Relaxed structures: TaSi2C3

In TaSi2C3, one Ta atom in 6 (site 2 of 2) was replaced by Sc, Hf or W. All runs used one cell of 36 atoms, in which the atoms and the lattice relaxed.

TaSi2C3 (Cm), relaxed in r2SCAN:
{"group": "Cm", "cell": {"a": 12.034, "b": 3.177, "c": 7.66, "beta": 106.99}, "sites": [["C", "2a", 0.1176, 0.5, 0.0624], ["C", "2a", 0.1536, 0.5, 0.6797], ["C", "2a", 0.2657, 0, 0.4131], ["C", "2a", 0.3164, 0, 0.0239], ["C", "2a", 0.4287, 0.5, 0.7156], ["C", "2a", 0.473, 0.5, 0.3564], ["Si", "2a", 0.0551, 0, 0.6095], ["Si", "2a", 0.23, 0.5, 0.9399], ["Si", "2a", 0.2743, 0.5, 0.5515], ["Si", "2a", 0.3838, 0, 0.2856], ["Ta", "2a", 0.1027, 0, 0.2166], ["Ta", "2a", 0.4492, 0, 0.8957]]}

TaSi2C3 (Cm), relaxed in PBEsol:
{"group": "Cm", "cell": {"a": 11.994, "b": 3.168, "c": 7.652, "beta": 107.06}, "sites": [["C", "2a", 0.1182, 0.5, 0.0623], ["C", "2a", 0.1536, 0.5, 0.68], ["C", "2a", 0.2647, 0, 0.4123], ["C", "2a", 0.3175, 0, 0.0243], ["C", "2a", 0.4284, 0.5, 0.7156], ["C", "2a", 0.4727, 0.5, 0.3571], ["Si", "2a", 0.0555, 0, 0.6101], ["Si", "2a", 0.2312, 0.5, 0.9394], ["Si", "2a", 0.2732, 0.5, 0.5509], ["Si", "2a", 0.3835, 0, 0.2856], ["Ta", "2a", 0.1017, 0, 0.2172], ["Ta", "2a", 0.4498, 0, 0.8952]]}

TaSi2C3 (Cm), relaxed in r2SCAN+SOC:
{"group": "Cm", "cell": {"a": 12.034, "b": 3.175, "c": 7.66, "beta": 106.98}, "sites": [["C", "2a", 0.1175, 0.5, 0.0625], ["C", "2a", 0.1536, 0.5, 0.6796], ["C", "2a", 0.2658, 0, 0.4132], ["C", "2a", 0.3162, 0, 0.0238], ["C", "2a", 0.4288, 0.5, 0.7156], ["C", "2a", 0.4731, 0.5, 0.3562], ["Si", "2a", 0.0551, 0, 0.6095], ["Si", "2a", 0.2299, 0.5, 0.9398], ["Si", "2a", 0.2745, 0.5, 0.5516], ["Si", "2a", 0.3837, 0, 0.2855], ["Ta", "2a", 0.1028, 0, 0.2167], ["Ta", "2a", 0.4492, 0, 0.896]]}

Sc substituting for Ta (site 2 of 2) in TaSi2C3 (Cm), 1 in 6, relaxed in r2SCAN:
36
Lattice="-5.9856 4.7812 0.0434 5.9856 4.7812 -0.0434 2.13 0 -7.3902" pbc="T T T"
C 5.772 3.187 -7.192
C -0.11 4.796 -7.194
C 5.876 6.36 -7.237
C 3.294 1.5 -6.987
C 3.294 4.875 -6.987
C 3.442 7.969 -7.05
Ta -3.073 4.699 -5.773
Ta 2.912 6.457 -5.816
Sc 2.994 3.187 -5.741
Si 0.133 1.605 -5.251
Si 0.133 4.77 -5.251
Si 0.137 7.969 -5.244
C 7.057 4.794 -4.797
C 1.071 6.362 -4.753
C 1.024 3.187 -4.732
C 4.43 6.362 -4.358
C 4.506 3.187 -4.267
C -1.555 4.795 -4.314
Si -1.728 3.187 -3.317
Si 4.261 4.761 -3.319
Si -1.725 6.395 -3.275
Si 1.494 3.187 -2.905
Si -4.474 4.777 -2.852
Si 1.512 6.379 -2.895
C 2.524 1.593 -2.367
C 2.524 4.782 -2.367
C 2.552 7.969 -2.407
C -0.248 3.187 -2.094
C 5.754 4.765 -2.132
C -0.232 6.391 -2.089
Ta -0.402 1.561 -0.822
Ta -0.402 4.814 -0.822
Ta -0.422 7.969 -0.721
Si -3.058 3.187 -0.47
Si 2.817 4.785 -0.438
Si -3.169 6.371 -0.394

Sc substituting for Ta (site 2 of 2) in TaSi2C3 (Cm), 1 in 6, relaxed in PBEsol:
36
Lattice="-5.9703 4.7687 0.0459 5.9703 4.7687 -0.0459 2.1278 0 -7.3761" pbc="T T T"
C 5.776 3.179 -7.18
C -0.102 4.783 -7.174
C 5.868 6.344 -7.22
C 3.295 1.494 -6.97
C 3.295 4.864 -6.97
C 3.429 7.948 -7.035
Ta -3.069 4.691 -5.751
Ta 2.901 6.436 -5.797
Sc 2.969 3.179 -5.737
Si 0.135 1.6 -5.245
Si 0.135 4.759 -5.245
Si 0.129 7.948 -5.23
C 7.039 4.779 -4.789
C 1.02 3.179 -4.718
C 1.069 6.348 -4.743
C 4.414 6.342 -4.356
C 4.483 3.179 -4.266
C -1.557 4.785 -4.31
Si -1.73 3.179 -3.316
Si 4.242 4.751 -3.313
Si -1.728 6.376 -3.267
Si 1.5 3.179 -2.896
Si 1.515 6.364 -2.886
Si -4.455 4.764 -2.84
C 2.519 1.589 -2.362
C 2.519 4.77 -2.362
C 2.547 7.948 -2.4
C -0.247 3.179 -2.097
C 5.74 4.752 -2.13
C -0.23 6.375 -2.084
Ta -0.399 1.569 -0.82
Ta -0.399 4.789 -0.82
Ta -0.416 7.948 -0.735
Si -3.039 3.179 -0.466
Si 2.826 4.772 -0.442
Si -3.145 6.355 -0.396

Sc substituting for Ta (site 2 of 2) in TaSi2C3 (Cm), 1 in 6, relaxed in r2SCAN+SOC:
36
Lattice="-5.9857 4.7785 0.045 5.9857 4.7785 -0.045 2.1321 0 -7.3881" pbc="T T T"
C 5.77 3.186 -7.192
C -0.105 4.795 -7.192
C 5.881 6.354 -7.237
C 3.294 1.495 -6.986
C 3.294 4.876 -6.986
C 3.452 7.964 -7.048
Ta -3.075 4.693 -5.77
Ta 2.911 6.457 -5.815
Sc 2.996 3.186 -5.741
Si 0.134 1.604 -5.25
Si 0.134 4.768 -5.25
Si 0.139 7.964 -5.242
C 7.058 4.791 -4.796
C 1.072 6.359 -4.751
C 1.026 3.186 -4.732
C 4.431 6.358 -4.359
C 4.507 3.186 -4.267
C -1.555 4.792 -4.314
Si -1.726 3.186 -3.316
Si 4.261 4.758 -3.318
Si -1.725 6.392 -3.273
Si 1.497 3.186 -2.905
Si 1.513 6.376 -2.893
Si -4.473 4.774 -2.848
C 2.524 1.592 -2.368
C 2.524 4.779 -2.368
C 2.555 7.964 -2.409
C -0.245 3.186 -2.093
C 5.754 4.759 -2.13
C -0.232 6.391 -2.085
Ta -0.403 1.56 -0.824
Ta -0.403 4.811 -0.824
Ta -0.422 7.964 -0.711
Si -3.053 3.186 -0.471
Si 2.815 4.783 -0.439
Si -3.171 6.367 -0.394

Hf substituting for Ta (site 2 of 2) in TaSi2C3 (Cm), 1 in 6, relaxed in r2SCAN:
36
Lattice="-6.0057 4.7804 0.0488 6.0057 4.7804 -0.0488 2.144 0 -7.3794" pbc="T T T"
C 5.79 3.187 -7.196
C -0.091 4.797 -7.187
C 5.914 6.357 -7.236
C 3.498 7.967 -7.052
C 3.333 1.511 -6.946
C 3.333 4.863 -6.946
Ta -3.096 4.673 -5.766
Ta 2.909 6.481 -5.815
Hf 2.979 3.187 -5.742
Si 0.172 7.967 -5.261
Si 0.126 1.595 -5.247
Si 0.126 4.779 -5.247
C 7.07 4.793 -4.788
C 1.043 3.187 -4.734
C 1.064 6.361 -4.739
C 4.451 6.366 -4.359
C 4.507 3.187 -4.283
C -1.555 4.789 -4.31
Si -1.736 3.187 -3.315
Si 4.276 4.773 -3.314
Si -1.73 6.382 -3.265
Si 1.496 3.187 -2.885
Si 1.509 6.38 -2.887
Si -4.496 4.774 -2.839
C 2.528 1.59 -2.366
C 2.528 4.784 -2.366
C 2.562 7.967 -2.41
C -0.247 3.187 -2.098
C 5.768 4.763 -2.128
C -0.238 6.392 -2.079
Ta -0.395 1.564 -0.811
Ta -0.395 4.809 -0.811
Ta -0.413 7.967 -0.703
Si -3.052 3.187 -0.471
Si 2.838 4.787 -0.442
Si -3.167 6.367 -0.394

Hf substituting for Ta (site 2 of 2) in TaSi2C3 (Cm), 1 in 6, relaxed in PBEsol:
36
Lattice="-5.9902 4.765 0.055 5.9902 4.765 -0.055 2.1462 0 -7.37" pbc="T T T"
C 5.817 3.177 -7.192
C -0.085 4.775 -7.167
C 5.905 6.343 -7.222
C 3.463 7.942 -7.021
C 3.35 1.507 -6.949
C 3.35 4.846 -6.949
Ta 2.908 6.433 -5.792
Hf 2.948 3.177 -5.749
Ta -3.082 4.685 -5.737
Si 0.132 1.591 -5.244
Si 0.132 4.763 -5.244
Si 0.154 7.942 -5.241
C 7.058 4.774 -4.79
C 1.036 3.177 -4.717
C 1.068 6.345 -4.735
C 4.435 6.343 -4.358
C 4.487 3.177 -4.293
C -1.555 4.776 -4.303
Si -1.741 3.177 -3.307
Si 4.258 4.757 -3.316
Si -1.732 6.361 -3.261
Si 1.502 3.177 -2.878
Si 1.515 6.359 -2.881
Si -4.475 4.759 -2.826
C 2.53 1.586 -2.366
C 2.53 4.768 -2.366
C 2.554 7.942 -2.397
C -0.246 3.177 -2.1
C 5.757 4.749 -2.135
C -0.233 6.37 -2.08
Ta -0.392 1.575 -0.806
Ta -0.392 4.778 -0.806
Ta -0.406 7.942 -0.734
Si -3.048 3.177 -0.453
Si 2.857 4.772 -0.454
Si -3.133 6.346 -0.399

Hf substituting for Ta (site 2 of 2) in TaSi2C3 (Cm), 1 in 6, relaxed in r2SCAN+SOC:
36
Lattice="-6.0032 4.7765 0.0496 6.0032 4.7765 -0.0496 2.1441 0 -7.3814" pbc="T T T"
C 5.787 3.184 -7.198
C -0.091 4.793 -7.189
C 5.912 6.352 -7.239
C 3.497 7.961 -7.057
C 3.331 1.508 -6.948
C 3.331 4.861 -6.948
Ta -3.093 4.667 -5.764
Ta 2.91 6.478 -5.814
Hf 2.98 3.184 -5.746
Si 0.175 7.961 -5.263
Si 0.127 1.593 -5.248
Si 0.127 4.775 -5.248
C 7.069 4.79 -4.79
C 1.045 3.184 -4.735
C 1.065 6.356 -4.741
C 4.449 6.361 -4.36
C 4.505 3.184 -4.287
C -1.554 4.785 -4.311
Si -1.735 3.184 -3.316
Si 4.275 4.768 -3.315
Si -1.728 6.377 -3.265
Si 1.497 3.184 -2.885
Si 1.509 6.376 -2.888
Si -4.494 4.77 -2.839
C 2.528 1.588 -2.366
C 2.528 4.78 -2.366
C 2.563 7.961 -2.412
C -0.246 3.184 -2.096
C 5.766 4.757 -2.13
C -0.237 6.389 -2.08
Ta -0.397 1.562 -0.811
Ta -0.397 4.806 -0.811
Ta -0.413 7.961 -0.698
Si -3.051 3.184 -0.473
Si 2.835 4.784 -0.443
Si -3.168 6.362 -0.394

W substituting for Ta (site 2 of 2) in TaSi2C3 (Cm), 1 in 6, relaxed in r2SCAN:
36
Lattice="-6.0174 4.747 0.0728 6.0174 4.747 -0.0728 2.1786 0 -7.3318" pbc="T T T"
C 6.012 3.165 -7.231
C 5.902 6.346 -7.207
C -0.116 4.731 -7.134
C 3.548 1.641 -6.887
C 3.548 4.688 -6.887
C 3.393 7.912 -6.822
W 2.847 3.165 -5.797
Ta -3.069 4.829 -5.675
Ta 2.948 6.248 -5.747
Si 0.163 1.584 -5.236
Si 0.163 4.746 -5.236
Si 0.14 7.912 -5.229
C 7.091 4.749 -4.795
C 1.053 3.165 -4.707
C 1.073 6.327 -4.722
C 4.444 3.165 -4.396
C -1.542 4.743 -4.267
C 4.475 6.334 -4.339
Si 4.279 4.743 -3.343
Si -1.738 6.333 -3.271
Si -1.742 3.165 -3.236
Si 1.514 3.165 -2.868
Si 1.506 6.318 -2.873
Si -4.512 4.758 -2.8
C 2.555 1.588 -2.388
C 2.555 4.741 -2.388
C 2.52 7.912 -2.359
C -0.244 3.165 -2.055
C 5.781 4.775 -2.146
C -0.237 6.301 -2.073
Ta -0.359 7.912 -0.798
Ta -0.376 1.617 -0.682
Ta -0.376 4.713 -0.682
Si 2.934 4.739 -0.5
Si -3.174 3.165 -0.378
Si -3.083 6.337 -0.427

W substituting for Ta (site 2 of 2) in TaSi2C3 (Cm), 1 in 6, relaxed in PBEsol:
36
Lattice="-5.992 4.7354 0.075 5.992 4.7354 -0.075 2.1722 0 -7.3291" pbc="T T T"
C 5.991 3.157 -7.224
C 5.898 6.326 -7.202
C -0.094 4.723 -7.127
C 3.522 1.645 -6.881
C 3.522 4.669 -6.881
C 3.402 7.892 -6.822
W 2.849 3.157 -5.766
Ta -3.066 4.809 -5.667
Ta 2.926 6.24 -5.742
Si 0.158 1.576 -5.23
Si 0.158 4.738 -5.23
Si 0.149 7.892 -5.232
C 7.059 4.737 -4.789
C 1.056 3.157 -4.709
C 1.067 6.312 -4.714
C 4.417 3.157 -4.401
C -1.541 4.729 -4.269
C 4.451 6.321 -4.344
Si 4.246 4.733 -3.349
Si -1.746 6.316 -3.274
Si -1.744 3.157 -3.237
Si 1.511 3.157 -2.866
Si 1.504 6.304 -2.87
Si -4.488 4.745 -2.795
C 2.542 1.583 -2.384
C 2.542 4.73 -2.384
C 2.514 7.892 -2.357
C 5.748 4.76 -2.151
C -0.241 3.157 -2.054
C -0.244 6.289 -2.076
Ta -0.347 7.892 -0.789
Ta -0.366 1.597 -0.703
Ta -0.366 4.717 -0.703
Si 2.929 4.725 -0.501
Si -3.14 3.157 -0.382
Si -3.063 6.324 -0.426

W substituting for Ta (site 2 of 2) in TaSi2C3 (Cm), 1 in 6, relaxed in r2SCAN+SOC:
36
Lattice="-6.0177 4.7455 0.0721 6.0177 4.7455 -0.0721 2.1779 0 -7.3296" pbc="T T T"
C 6.01 3.164 -7.229
C 5.903 6.343 -7.205
C -0.115 4.729 -7.133
C 3.546 1.636 -6.882
C 3.546 4.691 -6.882
C 3.395 7.909 -6.822
W 2.845 3.164 -5.801
Ta -3.07 4.824 -5.672
Ta 2.948 6.248 -5.744
Si 0.162 1.584 -5.234
Si 0.162 4.744 -5.234
Si 0.138 7.909 -5.227
C 7.091 4.748 -4.793
C 1.054 3.164 -4.705
C 1.073 6.325 -4.721
C 4.442 3.164 -4.396
C -1.543 4.741 -4.265
C 4.475 6.332 -4.337
Si 4.28 4.741 -3.342
Si -1.738 6.332 -3.27
Si -1.742 3.164 -3.235
Si 1.514 3.164 -2.867
Si 1.506 6.317 -2.872
Si -4.512 4.756 -2.8
C 2.555 1.587 -2.387
C 2.555 4.74 -2.387
C 2.521 7.909 -2.358
C -0.244 3.164 -2.054
C 5.781 4.772 -2.144
C -0.237 6.3 -2.072
Ta -0.359 7.909 -0.797
Ta -0.376 1.616 -0.682
Ta -0.376 4.711 -0.682
Si 2.934 4.738 -0.499
Si -3.174 3.164 -0.379
Si -3.084 6.335 -0.427
